Relaxed structures: ZrTiGe2

Superlattices of ZrTiGe2 and ZrTiSi2 were built with (010) interfaces. Each has n planes of Ge and then n of Si, and n was varied. Indices refer to the conventional cell of the ordered crystal (Pmma). Each stands free: its atoms and lattice relaxed, so the two kinds of layer share one in-plane lattice. The two pure crystals are given unstrained, in the same structure.

ZrTiGe2 (Pmma), relaxed in LDA (VASP):
{"group": "Pmma", "cell": {"a": 7.565, "b": 3.789, "c": 4.699}, "sites": [["Ge", "2a", 0, 0, 0], ["Ge", "2d", 0, 0.5, 0.5], ["Ti", "2f", 0.25, 0.5, 0.0248], ["Zr", "2e", 0.25, 0, 0.5261]]}

ZrTiGe2 (Pmma), relaxed in WC (SIESTA):
{"group": "Pmma", "cell": {"a": 7.6, "b": 3.829, "c": 4.797}, "sites": [["Ge", "2a", 0, 0, 0], ["Ge", "2d", 0, 0.5, 0.5], ["Ti", "2f", 0.25, 0.5, 0.0054], ["Zr", "2e", 0.25, 0, 0.5059]]}

ZrTiSiGe (Pmmm), 1 + 1 superlattice, unstable to distortion according to a learned potential, relaxed in PBEsol (GPAW):
{"group": "Pmmm", "cell": {"a": 3.79, "b": 3.849, "c": 4.521}, "sites": [["Ge", "1h", 0.5, 0.5, 0.5], ["Si", "1e", 0, 0.5, 0], ["Ti", "1b", 0.5, 0, 0], ["Zr", "1c", 0, 0, 0.5]]}

ZrTiSiGe (Pmmm), 1 + 1 superlattice, unstable to distortion according to a learned potential, relaxed in LDA (VASP):
{"group": "Pmmm", "cell": {"a": 3.766, "b": 3.837, "c": 4.487}, "sites": [["Ge", "1h", 0.5, 0.5, 0.5], ["Si", "1e", 0, 0.5, 0], ["Ti", "1b", 0.5, 0, 0], ["Zr", "1c", 0, 0, 0.5]]}

ZrTiSiGe (Pmmm), 1 + 1 superlattice, unstable to distortion according to a learned potential, relaxed in LAK (VASP):
{"group": "Pmmm", "cell": {"a": 3.853, "b": 3.869, "c": 4.692}, "sites": [["Ge", "1h", 0.5, 0.5, 0.5], ["Si", "1e", 0, 0.5, 0], ["Ti", "1b", 0.5, 0, 0], ["Zr", "1c", 0, 0, 0.5]]}

ZrTiSiGe (Pmmm), 1 + 1 superlattice, unstable to distortion according to a learned potential, relaxed in WC (SIESTA):
{"group": "Pmmm", "cell": {"a": 3.806, "b": 3.849, "c": 4.584}, "sites": [["Ge", "1h", 0.5, 0.5, 0.5], ["Si", "1e", 0, 0.5, 0], ["Ti", "1b", 0.5, 0, 0], ["Zr", "1c", 0, 0, 0.5]]}

ZrTiSiGe (Pmm2), 2 + 2 superlattice, unstable to distortion according to a learned potential, relaxed in PBEsol (GPAW):
{"group": "Pmm2", "cell": {"a": 3.85, "b": 4.489, "c": 7.599}, "sites": [["Ge", "1c", 0.5, 0, 0.5031], ["Ge", "1d", 0.5, 0.5, 0.2485], ["Si", "1c", 0.5, 0, 0.9964], ["Si", "1d", 0.5, 0.5, 0.752], ["Ti", "1a", 0, 0, 0.2448], ["Ti", "1a", 0, 0, 0.755], ["Zr", "1b", 0, 0.5, 0.5037], ["Zr", "1b", 0, 0.5, 0.9965]]}

ZrTiSiGe (Pmm2), 2 + 2 superlattice, unstable to distortion according to a learned potential, relaxed in LDA (VASP):
{"group": "Pmm2", "cell": {"a": 3.836, "b": 4.452, "c": 7.551}, "sites": [["Ge", "1c", 0.5, 0, 0.5034], ["Ge", "1d", 0.5, 0.5, 0.2484], ["Si", "1c", 0.5, 0, 0.9961], ["Si", "1d", 0.5, 0.5, 0.7521], ["Ti", "1a", 0, 0, 0.2446], ["Ti", "1a", 0, 0, 0.7551], ["Zr", "1b", 0, 0.5, 0.5039], ["Zr", "1b", 0, 0.5, 0.9963]]}

ZrTiSiGe (Pmm2), 2 + 2 superlattice, unstable to distortion according to a learned potential, relaxed in WC (SIESTA):
{"group": "Pmm2", "cell": {"a": 3.843, "b": 4.564, "c": 7.621}, "sites": [["Ge", "1c", 0.5, 0, 0.5027], ["Ge", "1d", 0.5, 0.5, 0.2487], ["Si", "1c", 0.5, 0, 0.9967], ["Si", "1d", 0.5, 0.5, 0.7518], ["Ti", "1a", 0, 0, 0.2446], ["Ti", "1a", 0, 0, 0.7552], ["Zr", "1b", 0, 0.5, 0.5041], ["Zr", "1b", 0, 0.5, 0.9962]]}

ZrTiSi2 (Pmmm), unstable to distortion according to a learned potential, relaxed in WC (SIESTA):
{"group": "Pmmm", "cell": {"a": 3.767, "b": 3.863, "c": 4.408}, "sites": [["Si", "1f", 0.5, 0.5, 0], ["Si", "1g", 0, 0.5, 0.5], ["Ti", "1d", 0.5, 0, 0.5], ["Zr", "1a", 0, 0, 0]]}
